Relaxed structures: MgLiBi

Films of MgLiBi with (110) faces were cut to different thicknesses. Each has the bulk's composition, and bare surfaces. The in-plane lattice was held at the bulk's, and all atoms relaxed.

The (110) surface of MgLiBi (F-43m), 4.6 Å film, relaxed in PBEsol (doubtful: the cells may differ in a second way, such as a distortion that only some of them made, so their differences needn't come from the stated change):
6
Lattice="6.4804 0 0 0 4.5823 0 0 0 15.2892" pbc="T T F"
Bi 0.458 2.291 6.123
Li 2.104 0 6.44
Mg 5.539 0 6.989
Mg 2.299 2.291 8.3
Li 5.344 2.291 8.849
Bi 3.698 0 9.166

The (110) surface of MgLiBi (F-43m), 6.9 Å film, relaxed in PBEsol:
9
Lattice="6.4804 0 0 0 4.5823 0 0 0 17.5784" pbc="T T F"
Li 1.11 0 5.475
Bi 0.092 2.291 6.417
Mg 2.83 2.291 7.125
Mg 0.65 0 8.789
Bi 3.761 0 8.789
Li 5.346 2.291 8.789
Mg 2.83 2.291 10.453
Bi 0.092 2.291 11.161
Li 1.11 0 12.103

The (110) surface of MgLiBi (F-43m), 9.2 Å film, relaxed in PBEsol (doubtful: the cells may differ in a second way, such as a distortion that only some of them made, so their differences needn't come from the stated change):
12
Lattice="6.4804 0 0 0 4.5823 0 0 0 19.8675" pbc="T T F"
Bi 0.581 2.291 5.965
Li 2.211 0 6.31
Mg 5.712 0 6.794
Mg 1.941 2.291 8.545
Li 5.315 2.291 8.71
Bi 3.682 0 8.776
Bi 0.441 2.291 11.091
Li 2.074 0 11.158
Mg 5.181 0 11.322
Mg 2.472 2.291 13.074
Li 5.451 2.291 13.558
Bi 3.822 0 13.902

The (110) surface of MgLiBi (F-43m), 11.4 Å film, relaxed in PBEsol:
15
Lattice="6.4804 0 0 0 4.5823 0 0 0 22.1567" pbc="T T F"
Li 1.239 0 5.497
Bi 6.411 2.291 6.3
Mg 2.508 2.291 7.431
Mg 0.351 0 8.386
Li 5.161 2.291 8.739
Bi 3.539 0 8.87
Li 1.702 0 11.078
Bi 0.171 2.291 11.078
Mg 3.45 2.291 11.078
Bi 3.539 0 13.286
Li 5.161 2.291 13.418
Mg 0.351 0 13.77
Mg 2.508 2.291 14.726
Bi 6.411 2.291 15.857
Li 1.239 0 16.66
